Relaxed structures: In5P2As3

In In5P2As3, every In atom was replaced by Al or Ga. Each began in the structure of In5P2As3, and the atoms and the lattice relaxed within its symmetry.

In5P2As3 (I-4m2), relaxed in vdW-DF2 (VASP):
{"group": "I-4m2", "cell": {"a": 4.438, "c": 31.288}, "sites": [["As", "2a", 0, 0, 0], ["As", "4e", 0, 0, 0.3968], ["In", "2c", 0, 0.5, 0.25], ["In", "4f", 0, 0.5, 0.0517], ["In", "4f", 0, 0.5, 0.6547], ["P", "4e", 0, 0, 0.2024]]}

In5P2As3 (I-4m2), relaxed in r2SCAN+D3(BJ) (our DFT code):
{"group": "I-4m2", "cell": {"a": 4.245, "c": 29.947}, "sites": [["As", "2b", 0, 0, 0.5], ["As", "4e", 0, 0, 0.1027], ["In", "2d", 0, 0.5, 0.75], ["In", "4f", 0, 0.5, 0.154], ["In", "4f", 0, 0.5, 0.5514], ["P", "4e", 0, 0, 0.298]]}

In5P2As3 (I-4m2), relaxed in PBEsol+D3(BJ) (SIESTA):
{"group": "I-4m2", "cell": {"a": 4.229, "c": 29.783}, "sites": [["As", "2a", 0, 0, 0], ["As", "4e", 0, 0, 0.3972], ["In", "2c", 0, 0.5, 0.25], ["In", "4f", 0, 0.5, 0.0514], ["In", "4f", 0, 0.5, 0.6542], ["P", "4e", 0, 0, 0.2021]]}

Al5P2As3 (I-4m2), relaxed in vdW-DF2 (VASP):
{"group": "I-4m2", "cell": {"a": 4.05, "c": 28.613}, "sites": [["Al", "2d", 0, 0.5, 0.75], ["Al", "4f", 0, 0.5, 0.1549], ["Al", "4f", 0, 0.5, 0.5517], ["As", "2b", 0, 0, 0.5], ["As", "4e", 0, 0, 0.1034], ["P", "4e", 0, 0, 0.2975]]}

Al5P2As3 (I-4m2), relaxed in r2SCAN+D3(BJ) (our DFT code):
{"group": "I-4m2", "cell": {"a": 3.943, "c": 27.831}, "sites": [["Al", "2d", 0, 0.5, 0.75], ["Al", "4f", 0, 0.5, 0.1541], ["Al", "4f", 0, 0.5, 0.5514], ["As", "2b", 0, 0, 0.5], ["As", "4e", 0, 0, 0.1028], ["P", "4e", 0, 0, 0.2979]]}

Al5P2As3 (I-4m2), relaxed in PBEsol+D3(BJ) (SIESTA):
{"group": "I-4m2", "cell": {"a": 3.941, "c": 27.787}, "sites": [["Al", "2d", 0, 0.5, 0.75], ["Al", "4f", 0, 0.5, 0.1545], ["Al", "4f", 0, 0.5, 0.5515], ["As", "2b", 0, 0, 0.5], ["As", "4e", 0, 0, 0.103], ["P", "4e", 0, 0, 0.2977]]}

Ga5P2As3 (I-4m2), relaxed in vdW-DF2 (VASP):
{"group": "I-4m2", "cell": {"a": 4.108, "c": 28.979}, "sites": [["As", "2b", 0, 0, 0.5], ["As", "4e", 0, 0, 0.1033], ["Ga", "2d", 0, 0.5, 0.75], ["Ga", "4f", 0, 0.5, 0.1549], ["Ga", "4f", 0, 0.5, 0.5517], ["P", "4e", 0, 0, 0.2975]]}

Ga5P2As3 (I-4m2), relaxed in r2SCAN+D3(BJ) (our DFT code):
{"group": "I-4m2", "cell": {"a": 3.929, "c": 27.733}, "sites": [["As", "2b", 0, 0, 0.5], ["As", "4e", 0, 0, 0.1028], ["Ga", "2d", 0, 0.5, 0.75], ["Ga", "4f", 0, 0.5, 0.1542], ["Ga", "4f", 0, 0.5, 0.5514], ["P", "4e", 0, 0, 0.2979]]}

Ga5P2As3 (I-4m2), relaxed in PBEsol+D3(BJ) (SIESTA):
{"group": "I-4m2", "cell": {"a": 3.93, "c": 27.711}, "sites": [["As", "2a", 0, 0, 0], ["As", "4e", 0, 0, 0.397], ["Ga", "2c", 0, 0.5, 0.25], ["Ga", "4f", 0, 0.5, 0.0515], ["Ga", "4f", 0, 0.5, 0.6545], ["P", "4e", 0, 0, 0.2022]]}

Ga5P2As3 (I-4m2), held on the lattice of In5P2As3, relaxed in vdW-DF2 (VASP):
{"group": "I-4m2", "cell": {"a": 4.438, "c": 31.287}, "sites": [["As", "2b", 0, 0, 0.5], ["As", "4e", 0, 0, 0.1033], ["Ga", "2d", 0, 0.5, 0.75], ["Ga", "4f", 0, 0.5, 0.1548], ["Ga", "4f", 0, 0.5, 0.5518], ["P", "4e", 0, 0, 0.2975]]}

Ga5P2As3 (I-4m2), held on the lattice of In5P2As3, relaxed in r2SCAN+D3(BJ) (our DFT code):
{"group": "I-4m2", "cell": {"a": 4.245, "c": 29.948}, "sites": [["As", "2a", 0, 0, 0], ["As", "4e", 0, 0, 0.3972], ["Ga", "2c", 0, 0.5, 0.25], ["Ga", "4f", 0, 0.5, 0.0515], ["Ga", "4f", 0, 0.5, 0.6541], ["P", "4e", 0, 0, 0.2021]]}

Ga5P2As3 (I-4m2), held on the lattice of In5P2As3, relaxed in PBEsol+D3(BJ) (SIESTA):
{"group": "I-4m2", "cell": {"a": 4.229, "c": 29.784}, "sites": [["As", "2b", 0, 0, 0.5], ["As", "4e", 0, 0, 0.103], ["Ga", "2d", 0, 0.5, 0.75], ["Ga", "4f", 0, 0.5, 0.1543], ["Ga", "4f", 0, 0.5, 0.5515], ["P", "4e", 0, 0, 0.2978]]}
